Relaxed structures: La2RuCo3

In La2RuCo3, one Ru atom in 6 was replaced by Ag or Ir. All runs used one cell of 36 atoms, in which the atoms and the lattice relaxed.

La2RuCo3 (P63/mmc), relaxed in r2SCAN (our DFT code):
{"group": "P6_3/mmc", "cell": {"a": 5.198, "c": 8.474}, "sites": [["Co", "6h", 0.1621, 0.3243, 0.75], ["La", "4f", "1/3", "2/3", 0.0677], ["Ru", "2a", 0, 0, 0]]}

La2RuCo3 (P63/mmc), relaxed in vdW-DF2 (VASP):
{"group": "P6_3/mmc", "cell": {"a": 5.426, "c": 8.758}, "sites": [["Co", "6h", 0.1598, 0.3196, 0.25], ["La", "4f", "1/3", "2/3", 0.5644], ["Ru", "2a", 0, 0, 0]]}

La2RuCo3 (P63/mmc), relaxed in r2SCAN+SOC (our DFT code):
{"group": "P6_3/mmc", "cell": {"a": 5.211, "c": 8.442}, "sites": [["Co", "6h", 0.1616, 0.3231, 0.75], ["La", "4f", "1/3", "2/3", 0.0671], ["Ru", "2a", 0, 0, 0]]}

La2RuCo3 (P63/mmc), relaxed in HSE06 (our DFT code):
{"group": "P6_3/mmc", "cell": {"a": 5.127, "c": 8.568}, "sites": [["Co", "6h", 0.1617, 0.3234, 0.25], ["La", "4f", "1/3", "2/3", 0.5719], ["Ru", "2a", 0, 0, 0]]}

Ag substituting for Ru in La2RuCo3 (P63/mmc), 1 in 6, relaxed in r2SCAN (our DFT code):
{"group": "P-31m", "cell": {"a": 8.958, "c": 8.608}, "sites": [["Ag", "1a", 0, 0, 0], ["Co", "6k", 0, 0.1705, 0.2591], ["Co", "12l", 0.1699, 0.5024, 0.2492], ["La", "6k", 0, 0.3346, 0.5679], ["La", "6k", 0, 0.3375, 0.9258], ["Ru", "1b", 0, 0, 0.5], ["Ru", "2c", "1/3", "2/3", 0], ["Ru", "2d", "1/3", "2/3", 0.5]]}

Ag substituting for Ru in La2RuCo3 (P63/mmc), 1 in 6, relaxed in PBEsol (our DFT code):
{"group": "P-31m", "cell": {"a": 8.882, "c": 8.498}, "sites": [["Ag", "1a", 0, 0, 0], ["Co", "6k", 0, 0.1712, 0.258], ["Co", "12l", 0.169, 0.5019, 0.2492], ["La", "6k", 0, 0.3343, 0.5677], ["La", "6k", 0, 0.337, 0.927], ["Ru", "1b", 0, 0, 0.5], ["Ru", "2c", "1/3", "2/3", 0], ["Ru", "2d", "1/3", "2/3", 0.5]]}

Ag substituting for Ru in La2RuCo3 (P63/mmc), 1 in 6, relaxed in vdW-DF2 (VASP):
{"group": "P-31m", "cell": {"a": 9.331, "c": 8.929}, "sites": [["Ag", "1a", 0, 0, 0], ["Co", "6k", 0, 0.1725, 0.26], ["Co", "12l", 0.1709, 0.5039, 0.2491], ["La", "6k", 0, 0.3344, 0.5656], ["La", "6k", 0, 0.3368, 0.9279], ["Ru", "1b", 0, 0, 0.5], ["Ru", "2c", "1/3", "2/3", 0], ["Ru", "2d", "1/3", "2/3", 0.5]]}

Ag substituting for Ru in La2RuCo3 (P63/mmc), 1 in 6, relaxed in r2SCAN+SOC (our DFT code):
{"group": "P-31m", "cell": {"a": 8.965, "c": 8.597}, "sites": [["Ag", "1a", 0, 0, 0], ["Co", "6k", 0, 0.1704, 0.259], ["Co", "12l", 0.17, 0.5024, 0.2492], ["La", "6k", 0, 0.3345, 0.5679], ["La", "6k", 0, 0.3374, 0.9261], ["Ru", "1b", 0, 0, 0.5], ["Ru", "2c", "1/3", "2/3", 0], ["Ru", "2d", "1/3", "2/3", 0.5]]}

Ag substituting for Ru in La2RuCo3 (P63/mmc), 1 in 6, relaxed in HSE06 (our DFT code):
{"group": "P-31m", "cell": {"a": 8.889, "c": 8.648}, "sites": [["Ag", "1a", 0, 0, 0], ["Co", "6k", 0, 0.1657, 0.2629], ["Co", "12l", 0.1719, 0.5031, 0.2495], ["La", "6k", 0, 0.3366, 0.5681], ["La", "6k", 0, 0.3399, 0.9196], ["Ru", "1b", 0, 0, 0.5], ["Ru", "2c", "1/3", "2/3", 0], ["Ru", "2d", "1/3", "2/3", 0.5]]}

Ir substituting for Ru in La2RuCo3 (P63/mmc), 1 in 6, relaxed in r2SCAN (our DFT code):
{"group": "P-31m", "cell": {"a": 8.987, "c": 8.506}, "sites": [["Co", "6k", 0, 0.1629, 0.2496], ["Co", "12l", 0.1709, 0.5037, 0.2501], ["Ir", "1a", 0, 0, 0], ["La", "6k", 0, 0.3331, 0.5683], ["La", "6k", 0, 0.3343, 0.9311], ["Ru", "1b", 0, 0, 0.5], ["Ru", "2c", "1/3", "2/3", 0], ["Ru", "2d", "1/3", "2/3", 0.5]]}

Ir substituting for Ru in La2RuCo3 (P63/mmc), 1 in 6, relaxed in PBEsol (our DFT code):
{"group": "P-31m", "cell": {"a": 8.89, "c": 8.432}, "sites": [["Co", "6k", 0, 0.1643, 0.2496], ["Co", "12l", 0.1694, 0.5024, 0.2501], ["Ir", "1a", 0, 0, 0], ["La", "6k", 0, 0.3331, 0.5686], ["La", "6k", 0, 0.3343, 0.9308], ["Ru", "1b", 0, 0, 0.5], ["Ru", "2c", "1/3", "2/3", 0], ["Ru", "2d", "1/3", "2/3", 0.5]]}

Ir substituting for Ru in La2RuCo3 (P63/mmc), 1 in 6, relaxed in vdW-DF2 (VASP):
{"group": "P-31m", "cell": {"a": 9.369, "c": 8.808}, "sites": [["Co", "6k", 0, 0.1614, 0.2507], ["Co", "12l", 0.1728, 0.5058, 0.25], ["Ir", "1a", 0, 0, 0], ["La", "6k", 0, 0.3329, 0.566], ["La", "6k", 0, 0.3338, 0.9347], ["Ru", "1b", 0, 0, 0.5], ["Ru", "2c", "1/3", "2/3", 0], ["Ru", "2d", "1/3", "2/3", 0.5]]}

Ir substituting for Ru in La2RuCo3 (P63/mmc), 1 in 6, relaxed in r2SCAN+SOC (our DFT code):
{"group": "P-31m", "cell": {"a": 9.004, "c": 8.482}, "sites": [["Co", "6k", 0, 0.1626, 0.2493], ["Co", "12l", 0.1712, 0.504, 0.2501], ["Ir", "1a", 0, 0, 0], ["La", "6k", 0, 0.3331, 0.5679], ["La", "6k", 0, 0.3344, 0.9314], ["Ru", "1b", 0, 0, 0.5], ["Ru", "2c", "1/3", "2/3", 0], ["Ru", "2d", "1/3", "2/3", 0.5]]}

Ir substituting for Ru in La2RuCo3 (P63/mmc), 1 in 6, relaxed in HSE06 (our DFT code):
{"group": "P-31m", "cell": {"a": 8.87, "c": 8.604}, "sites": [["Co", "6k", 0, 0.1615, 0.2496], ["Co", "12l", 0.1713, 0.5039, 0.2502], ["Ir", "1a", 0, 0, 0], ["La", "6k", 0, 0.3338, 0.573], ["La", "6k", 0, 0.3347, 0.9271], ["Ru", "1b", 0, 0, 0.5], ["Ru", "2c", "1/3", "2/3", 0], ["Ru", "2d", "1/3", "2/3", 0.5]]}
